Relaxed structures: In2AlBP4

In In2AlBP4, a fraction x of the In atoms was replaced by Sc. Every composition used one cell of 8 atoms with 2 of these sites, and the atoms and the lattice relaxed.

In2AlBP4 (Cm), relaxed in PBEsol:
{"group": "Cm", "cell": {"a": 14.117, "b": 3.794, "c": 6.705, "beta": 116.2}, "sites": [["Al", "2a", 0.2594, 0.5, 0.0962], ["B", "2a", 0.4953, 0, 0.1483], ["In", "2a", 0.0046, 0, 0.6743], ["In", "2a", 0.2363, 0, 0.5792], ["P", "2a", 0.0402, 0, 0.3287], ["P", "2a", 0.0694, 0.5, 0.9491], ["P", "2a", 0.3115, 0.5, 0.4708], ["P", "2a", 0.333, 0, 0.0034]]}

In2AlBP4 (Cm), relaxed in r2SCAN:
{"group": "Cm", "cell": {"a": 14.179, "b": 3.82, "c": 6.742, "beta": 116.2}, "sites": [["Al", "2a", 0.2591, 0.5, 0.0967], ["B", "2a", 0.4951, 0, 0.1478], ["In", "2a", 0.0042, 0, 0.6739], ["In", "2a", 0.2376, 0, 0.5795], ["P", "2a", 0.0416, 0, 0.3318], ["P", "2a", 0.069, 0.5, 0.9473], ["P", "2a", 0.3114, 0.5, 0.4697], ["P", "2a", 0.332, 0, 0.0034]]}

ScInAlBP4 (Cm), relaxed in r2SCAN:
{"group": "Cm", "cell": {"a": 13.297, "b": 3.701, "c": 6.357, "beta": 105.47}, "sites": [["Al", "2a", 0.2731, 0.5, 0.1239], ["B", "2a", 0.0104, 0.5, 0.1322], ["In", "2a", 0.4758, 0.5, 0.6245], ["P", "2a", 0.0584, 0, 0.298], ["P", "2a", 0.0855, 0.5, 0.8882], ["P", "2a", 0.2848, 0.5, 0.4942], ["P", "2a", 0.3559, 0, 0.0188], ["Sc", "2a", 0.206, 0, 0.6702]]}

Sc2AlBP4 (Cm), relaxed in r2SCAN:
{"group": "Cm", "cell": {"a": 13.262, "b": 3.711, "c": 7.487, "beta": 123.16}, "sites": [["Al", "2a", 0.2638, 0, 0.913], ["B", "2a", 0.0144, 0.5, 0.8376], ["P", "2a", 0.1762, 0, 0.5577], ["P", "2a", 0.2017, 0.5, 0.0226], ["P", "2a", 0.4497, 0.5, 0.6653], ["P", "2a", 0.4743, 0, 0.0716], ["Sc", "2a", 0.2145, 0.5, 0.3875], ["Sc", "2a", 0.4554, 0.5, 0.2946]]}
